Computed properties of YPdBi2 (P4/nmm)

The starting structure is a calculated one from the Alexandria database (agm002323816).

How was it computed?
Structure relaxed by r2SCAN in the program VASP. Relaxed separately: PBEsol (GPAW) and the machine-learned potential PET-OMAD-S.

Computing times, on virtual CPUs of a shared Intel Xeon server
Method | k-points | One run
r2SCAN (VASP) | 8×8×4 | not given
r2SCAN (GPAW) | 8×8×4 | 2.9 min on 8 CPUs
PBEsol (GPAW) | 8×8×4 | 1.8 min on 4 CPUs
PET-OMAD-S | n/a | under 1 s on 1 CPU
One run is the wall time to compute the 8-atom cell from scratch, at fixed geometry with those k-points, plus any analysis of its bands, orbitals and charges, which differs between methods.

The density of states is a broadened average over interpolated bands, and can be 20% or more from the value at the Fermi level itself.

Where are the atoms?
The crystal is tetragonal (P4/nmm). Its primitive cell in fractional coordinates:
a, b, c = 4.627, 4.627, 9.472 Å; α, β, γ = 90°, 90°, 90°
Y 0.5 0 0.2302
Y 0 0.5 0.7698
Pd 0 0 0
Pd 0.5 0.5 0
Bi 0 0 0.5
Bi 0.5 0.5 0.5
Bi 0.5 0 0.833
Bi 0 0.5 0.167

What does the calculation predict?
Method | Formation energy (eV/atom) | Volume per atom (Å³) | Bulk modulus (GPa) | Density of states at E_F (states/eV per atom)
r2SCAN | −0.688 | 25.35 | n/a | 0.53
PBEsol | −0.692 | 24.37 | n/a | 0.55
PET-OMAD-S | −0.699 | 24.25 | 70 | n/a

It has no band gap in r2SCAN, and the states at the Fermi level are mainly Bi p, Pd d and Y d.

What is known of its stability?
At 0 K, PET-OMAD-S finds no imaginary vibration in a supercell of 32 atoms.